Relaxed structures: Mn2OSe

Biaxial strain was applied to Mn2OSe in the (001) plane. Positive strain is tensile. Indices refer to the conventional cell of the ordered crystal (P-4m2). The atoms and the rest of the lattice relaxed, so that the only stress is the imposed one.

Mn2OSe (P-4m2), -2% biaxial strain in the (001) plane, spin-polarized, relaxed in PBEsol (Quantum ESPRESSO):
{"group": "P-4m2", "cell": {"a": 3.578, "c": 4.853}, "sites": [["Mn", "2g", 0, 0.5, 0.1514], ["O", "1a", 0, 0, 0], ["Se", "1c", 0.5, 0.5, 0.5]]}

Mn2OSe (P-4m2), -1% biaxial strain in the (001) plane, spin-polarized, relaxed in PBEsol (Quantum ESPRESSO) (doubtful):
{"group": "P-4m2", "cell": {"a": 3.614, "c": 4.778}, "sites": [["Mn", "2g", 0, 0.5, 0.1483], ["O", "1a", 0, 0, 0], ["Se", "1c", 0.5, 0.5, 0.5]]}

Mn2OSe (P-4m2), +1% biaxial strain in the (001) plane, spin-polarized, relaxed in PBEsol (Quantum ESPRESSO):
{"group": "P-4m2", "cell": {"a": 3.687, "c": 4.643}, "sites": [["Mn", "2g", 0, 0.5, 0.1426], ["O", "1a", 0, 0, 0], ["Se", "1c", 0.5, 0.5, 0.5]]}

Mn2OSe (P-4m2), +2% biaxial strain in the (001) plane, spin-polarized, relaxed in PBEsol (Quantum ESPRESSO):
{"group": "P-4m2", "cell": {"a": 3.724, "c": 4.569}, "sites": [["Mn", "2g", 0, 0.5, 0.1393], ["O", "1a", 0, 0, 0], ["Se", "1c", 0.5, 0.5, 0.5]]}

Mn2OSe (P-4m2), +2% biaxial strain in the (001) plane, other dimensions held, spin-polarized, relaxed in PBEsol (Quantum ESPRESSO):
{"group": "P-4m2", "cell": {"a": 3.724, "c": 4.713}, "sites": [["Mn", "2g", 0, 0.5, 0.1449], ["O", "1a", 0, 0, 0], ["Se", "1c", 0.5, 0.5, 0.5]]}
